CsSrFeO3 (Cmce)

The starting structure is that of KBaFeO3 (Cmce), with Ba replaced by Sr, and K replaced by Cs.

Method
VASP relaxed the atoms and the lattice in PBE+U, with PBE PAW potentials (O, Fe_pv, Sr_sv, Cs_sv), a 520 eV cutoff, Gaussian smearing of 0.05 eV, U = 5.3 eV on Fe d and 4×4×2 k-points along the computed cell's own vectors. r2SCAN was run once at that geometry, with no U, from the same starting spins. The spins are collinear and spin–orbit coupling is left out, so no moment has an orbital part. An atom's moment is the part within a sphere round it, so the atoms' moments needn't add up to the cell's. In a test, such moments on V to Ni lay typically 0.2 to 0.4 μB from measured ordered moments. In a test, a search of spin orders like the one below ended with antiparallel spins for three in four known antiferromagnets, and with parallel ones for seven in eight ferromagnets.

Computing times, on virtual CPUs of a shared server
Method | k-points | Work | Runs | Total CPU time
PBE+U (VASP) | 4×4×2 | 1 cell of 24 atoms, relaxed | 8 | 5 h
r2SCAN (VASP) | 4×4×2 | 1 cell of 24 atoms, fixed geometry | 1 | 83 min
A total includes any relaxation, mostly from another method's geometry, and further runs for band edges, spin states, other properties or references, whose cells and meshes can differ.

A machine-learned potential finds that the relaxed structure, once disturbed, distorts and gains about 15 meV per atom or more. The PBE+U formation energy is against the pure elements, each relaxed by the same method but with no U on Fe. It includes the fitted corrections of Wang et al. (2021) that the Materials Project uses: −0.687 eV for each O and −2.256 eV for each Fe. In a test on known compounds, such values lay typically 0.05 eV per atom from measured enthalpies, and over 0.18 in one case of ten. It doesn't show whether the crystal is stable against other compounds.

Structure
The crystal is orthorhombic (Cmce). Its 24-atom cell in POSCAR format:
CsSrFeO3
1.0
2.9803 -5.8657 0
2.9803 5.8657 0
0 0 12.7061
O Fe Sr Cs
12 4 4 4
Direct
0.4795 0.0205 0.25
0.0205 0.4795 0.75
0.5205 0.9795 0.75
0.9795 0.5205 0.25
0.9277 0.0723 0.3881
0.0723 0.9277 0.6119
0.5723 0.4277 0.8881
0.186 0.814 0.0413
0.686 0.314 0.4587
0.314 0.686 0.5413
0.814 0.186 0.9587
0.4277 0.5723 0.1119
0.7248 0.2752 0.8372
0.2248 0.7752 0.6628
0.2752 0.7248 0.1628
0.7752 0.2248 0.3372
0.1461 0.8539 0.4231
0.3539 0.6461 0.9231
0.6461 0.3539 0.0769
0.8539 0.1461 0.5769
0.9662 0.0338 0.1456
0.0338 0.9662 0.8544
0.5338 0.4662 0.6456
0.4662 0.5338 0.3544

Spin moments in μB, in the same order of atoms:
PBE+U: 0.00 0.00 0.00 0.00 0.16 −0.16 0.16 −0.19 0.19 −0.19 0.19 −0.16 4.11 −4.11 −4.11 4.11 0.00 0.00 0.00 0.00 0.00 0.00 0.00 0.00
r2SCAN: 0.00 0.00 0.00 0.00 0.21 −0.21 0.21 −0.24 0.24 −0.24 0.24 −0.21 3.86 −3.86 −3.86 3.86 0.00 0.00 0.00 0.00 0.01 −0.01 0.01 −0.01

Results
Property | Method and value
Net spin moment of the 24-atom cell | PBE+U gives 0.00 μB, r2SCAN gives 0.00 μB
Formation energy | PBE+U gives −2.166 eV/atom
Volume | PBE+U gives 18.51 Å³ per atom

In PBE+U the state given has antiparallel spins that cancel, and a gap at the computed k-points. Its spins started with sizes of 5 μB on Fe. The crystal was first relaxed from a start with parallel spins, and two other patterns of signs were then tried at that geometry. The lower lay 99 meV per atom of Fe below the first state, so it was relaxed in its turn and is the one given. The first had parallel spins, with a net moment of 20.00 μB for this cell. An order that wasn't tried may lie lower. The relaxation kept the symmetry of the atoms and their starting spins. Any distortions of under 0.02 Å were then averaged out.